Relaxed structures: Ge2Si3

In Ge2Si3, one Si atom in 24 (site 5 of 6) was replaced by Al or As. All runs used one cell of 40 atoms, in which the atoms and the lattice relaxed.

Ge2Si3 (R3m), relaxed in PBE (GPAW):
{"group": "R3m", "cell": {"a": 3.951, "c": 48.311}, "sites": [["Ge", "3a", 0, 0, 0.101], ["Ge", "3a", 0, 0, 0.5013], ["Ge", "3a", 0, 0, 0.698], ["Ge", "3a", 0, 0, 0.7495], ["Si", "3a", 0, 0, 0.1511], ["Si", "3a", 0, 0, 0.2989], ["Si", "3a", 0, 0, 0.3479], ["Si", "3a", 0, 0, 0.5517], ["Si", "3a", 0, 0, 0.9007], ["Si", "3a", 0, 0, 0.9498]]}

Al substituting for Si (site 5 of 6) in Ge2Si3 (R3m), 1 in 24, spin-polarized, relaxed in PBE (GPAW):
{"group": "R3m", "cell": {"a": 7.903, "c": 48.561}, "sites": [["Al", "3a", 0, 0, 0.3492], ["Ge", "3a", 0, 0, 0.3997], ["Ge", "3a", 0, 0, 0.7504], ["Ge", "3a", 0, 0, 0.8017], ["Ge", "3a", 0, 0, 0.9987], ["Ge", "9b", 0.0002, 0.5001, 0.7513], ["Ge", "9b", 0.0023, 0.5011, 0.8024], ["Ge", "9b", 0.1671, 0.3341, 0.732], ["Ge", "9b", 0.168, 0.3361, 0.3312], ["Si", "3a", 0, 0, 0.1532], ["Si", "3a", 0, 0, 0.2018], ["Si", "3a", 0, 0, 0.5494], ["Si", "3a", 0, 0, 0.5981], ["Si", "3a", 0, 0, 0.9485], ["Si", "9b", 0.0003, 0.5001, 0.5994], ["Si", "9b", 0.0007, 0.5004, 0.5504], ["Si", "9b", 0.0026, 0.5013, 0.3486], ["Si", "9b", 0.1671, 0.3341, 0.4855], ["Si", "9b", 0.1672, 0.3343, 0.5343], ["Si", "9b", 0.1682, 0.3364, 0.2813]]}

As substituting for Si (site 5 of 6) in Ge2Si3 (R3m), 1 in 24, relaxed in PBE (GPAW):
{"group": "R3m", "cell": {"a": 7.923, "c": 48.233}, "sites": [["As", "3a", 0, 0, 0.3485], ["Ge", "3a", 0, 0, 0.4006], ["Ge", "3a", 0, 0, 0.7509], ["Ge", "3a", 0, 0, 0.8024], ["Ge", "3a", 0, 0, 0.9981], ["Ge", "9b", 0.0012, 0.5006, 0.3991], ["Ge", "9b", 0.0029, 0.5015, 0.7508], ["Ge", "9b", 0.1668, 0.3336, 0.1358], ["Ge", "9b", 0.1734, 0.3467, 0.3311], ["Si", "3a", 0, 0, 0.1524], ["Si", "3a", 0, 0, 0.2014], ["Si", "3a", 0, 0, 0.5499], ["Si", "3a", 0, 0, 0.5992], ["Si", "3a", 0, 0, 0.9477], ["Si", "9b", 0.0001, 0.5001, 0.2015], ["Si", "9b", 0.0006, 0.5003, 0.5992], ["Si", "9b", 0.1668, 0.3335, 0.2807], ["Si", "9b", 0.1668, 0.3336, 0.4857], ["Si", "9b", 0.1669, 0.3337, 0.8833], ["Si", "9b", 0.1683, 0.3366, 0.6824]]}
